Trigonal MgPbPAs from first principles

This crystal was modelled from MgGePAs (R3m; itself made from AlP by substitution) by replacing Ge by Pb.

PBEsol: plane-wave DFT (VASP), gave the structure
PET-MAD-S 1.6: machine-learned potential, relaxed for itself

Computing times, on virtual CPUs of a shared server
Method | k-points | One run
PBEsol (VASP) | 10×10×10 | 2.7 min on 1 CPU
revTPSS (VASP) | 10×10×10 | 7.9 min on 1 CPU
PET-MAD-S 1.6 | n/a | under 1 s on 1 CPU
One run is the wall time to compute the 4-atom cell from scratch, at fixed geometry with those k-points, plus any analysis of its bands, orbitals and charges, which differs between methods.

The density of states is a broadened average over interpolated bands, and can be 20% or more from the value at the Fermi level itself. The formation energy's elemental references include orthorhombic P. The Fermi velocity is from interpolated bands, which at times puts it 10 to 20% too low.

Property | PBEsol | PET-MAD-S 1.6
Formation energy (eV/atom) | −0.018 | −0.173
Volume per atom (Å³) | 27.60 | 27.94
Bulk modulus (GPa) | n/a | 47
Density of states at E_F (states/eV per atom) | 0.22 | n/a
Mean Fermi velocity (10⁵ m/s) | 3.2 | n/a

It has no band gap in PBEsol, and the states at the Fermi level are mainly As p and P p.

At 0 K, PET-MAD-S 1.6 finds no imaginary vibration in a supercell of 16 atoms.

The crystal is trigonal (R3m). Its primitive cell in extended XYZ format, in Å:
4
Lattice="-2.1528 3.7288 0 2.1528 3.7288 0 -2.1528 -1.2429 -6.8754" pbc="T T T"
Mg -2.153 3.729 -0.14
P 0 2.486 -4.425
Pb 0 4.972 -3.336
As 0 4.972 -0.693